Relaxed structures: Mg4Pt3AuGa2

In Mg4Pt3AuGa2, a fraction x of the Ga atoms was replaced by Al. Every composition used one cell of 10 atoms with 2 of these sites, and the atoms and the lattice relaxed.

Mg4Pt3AuGa2 (C2), relaxed in OFR2 (VASP):
{"group": "C2", "cell": {"a": 8.805, "b": 5.452, "c": 8.246, "beta": 118.27}, "sites": [["Au", "2a", 0, 0.2712, 0], ["Ga", "4c", 0.0134, 0.9928, 0.7521], ["Mg", "4c", 0.1893, 0.496, 0.838], ["Mg", "4c", 0.1943, 0.5043, 0.3555], ["Pt", "2a", 0, 0.7554, 0], ["Pt", "2b", 0, 0.2536, 0.5], ["Pt", "2b", 0, 0.7337, 0.5]]}

Mg4Pt3AuGa2 (C2), relaxed in HISS (our DFT code):
{"group": "C2", "cell": {"a": 8.878, "b": 5.483, "c": 8.273, "beta": 118.23}, "sites": [["Au", "2a", 0, 0.2723, 0], ["Ga", "4c", 0.0129, 0.9918, 0.7512], ["Mg", "4c", 0.1884, 0.4954, 0.836], ["Mg", "4c", 0.1935, 0.5049, 0.3564], ["Pt", "2a", 0, 0.7592, 0], ["Pt", "2b", 0, 0.2501, 0.5], ["Pt", "2b", 0, 0.7341, 0.5]]}

Mg4Pt3AuAlGa (P1), relaxed in PBEsol (our DFT code):
10
Lattice="2.34 -4.6505 -0.0176 5.207 -0.0002 -0.0191 0.962 2.6135 7.2565" pbc="T T T"
Mg 5.764 -3.526 1.146
Ga 0.926 -0.531 1.801
Mg 3.454 -2.159 2.562
Pt 6.132 -2.202 3.616
Pt 2.411 0.214 3.633
Mg 5.017 0.088 4.656
Al 7.635 -1.444 5.411
Mg 2.778 1.516 6.082
Pt 4.002 -0.893 7.228
Au 5.389 1.364 7.221

Mg4Pt3AuAlGa (P1), relaxed in OFR2 (VASP):
10
Lattice="2.3212 -4.6325 -0.0098 5.1863 0.0104 -0.0109 0.9749 2.6016 7.2385" pbc="T T T"
Mg 5.737 -3.505 1.165
Ga 0.936 -0.536 1.79
Mg 3.44 -2.148 2.561
Pt 6.107 -2.185 3.619
Pt 2.405 0.217 3.627
Mg 4.997 0.099 4.649
Al 7.604 -1.425 5.415
Mg 2.786 1.511 6.07
Pt 3.994 -0.889 7.218
Au 5.381 1.363 7.212

Mg4Pt3AuAlGa (P1), relaxed in r2SCAN+SOC (our DFT code):
10
Lattice="2.3489 -4.6537 -0.0224 5.2154 -0.0059 -0.0228 0.9556 2.6176 7.2723" pbc="T T T"
Mg 5.769 -3.526 1.138
Ga 0.917 -0.522 1.814
Mg 3.458 -2.161 2.557
Pt 6.145 -2.207 3.617
Pt 2.415 0.214 3.638
Mg 5.023 0.083 4.671
Al 2.439 -1.448 5.43
Mg 2.784 1.514 6.094
Pt 3.999 -0.898 7.239
Au 5.39 1.366 7.232

Mg4Pt3AuAlGa (P1), relaxed in HSE06 (our DFT code):
10
Lattice="2.3494 -4.6753 -0.0224 5.2338 0.0028 -0.0233 0.9625 2.6332 7.2688" pbc="T T T"
Mg 5.79 -3.536 1.152
Ga 0.946 -0.536 1.797
Mg 3.479 -2.177 2.575
Pt 6.171 -2.2 3.618
Pt 2.424 0.215 3.638
Mg 5.03 0.095 4.653
Al 7.658 -1.43 5.416
Mg 2.789 1.535 6.074
Pt 4.002 -0.903 7.232
Au 5.403 1.375 7.229

Mg4Pt3AuAlGa (P1), relaxed in HISS (our DFT code):
10
Lattice="2.3489 -4.6716 -0.0268 5.2291 0.001 -0.0282 0.9539 2.6338 7.2506" pbc="T T T"
Mg 5.782 -3.533 1.144
Ga 0.941 -0.533 1.795
Mg 3.474 -2.176 2.562
Pt 6.163 -2.193 3.601
Pt 2.415 0.215 3.625
Mg 5.017 0.099 4.637
Al 7.649 -1.427 5.391
Mg 2.786 1.532 6.057
Pt 3.991 -0.906 7.211
Au 5.394 1.374 7.207

Mg4Pt3AuAl2 (C2), relaxed in PBEsol (our DFT code):
{"group": "C2", "cell": {"a": 8.873, "b": 5.468, "c": 8.169, "beta": 117.75}, "sites": [["Al", "4c", 0.0083, 0.9927, 0.7494], ["Au", "2a", 0, 0.2687, 0], ["Mg", "4c", 0.1915, 0.4966, 0.8393], ["Mg", "4c", 0.196, 0.5042, 0.3556], ["Pt", "2a", 0, 0.7539, 0], ["Pt", "2b", 0, 0.2546, 0.5], ["Pt", "2b", 0, 0.7358, 0.5]]}

Mg4Pt3AuAl2 (C2), relaxed in r2SCAN+SOC (our DFT code):
{"group": "C2", "cell": {"a": 8.898, "b": 5.466, "c": 8.165, "beta": 117.62}, "sites": [["Al", "4c", 0.0075, 0.9925, 0.7487], ["Au", "2a", 0, 0.2682, 0], ["Mg", "4c", 0.1909, 0.4964, 0.8397], ["Mg", "4c", 0.1959, 0.5046, 0.3549], ["Pt", "2a", 0, 0.7548, 0], ["Pt", "2b", 0, 0.2545, 0.5], ["Pt", "2b", 0, 0.7357, 0.5]]}

Mg4Pt3AuAl2 (C2), relaxed in HISS (our DFT code):
{"group": "C2", "cell": {"a": 8.905, "b": 5.49, "c": 8.157, "beta": 117.69}, "sites": [["Al", "4c", 0.0095, 0.9912, 0.7492], ["Au", "2a", 0, 0.2699, 0], ["Mg", "4c", 0.19, 0.4959, 0.8375], ["Mg", "4c", 0.1949, 0.5048, 0.3565], ["Pt", "2a", 0, 0.7583, 0], ["Pt", "2b", 0, 0.2514, 0.5], ["Pt", "2b", 0, 0.7366, 0.5]]}

Mg4Pt3AuAl2 (C2), relaxed in optB88-vdW (CP2K):
{"group": "C2", "cell": {"a": 8.974, "b": 5.552, "c": 8.212, "beta": 117.45}, "sites": [["Al", "4c", 0.0103, 0.9924, 0.7505], ["Au", "2a", 0, 0.2701, 0], ["Mg", "4c", 0.1924, 0.498, 0.8358], ["Mg", "4c", 0.1947, 0.5024, 0.3544], ["Pt", "2a", 0, 0.7557, 0], ["Pt", "2b", 0, 0.2528, 0.5], ["Pt", "2b", 0, 0.7359, 0.5]]}
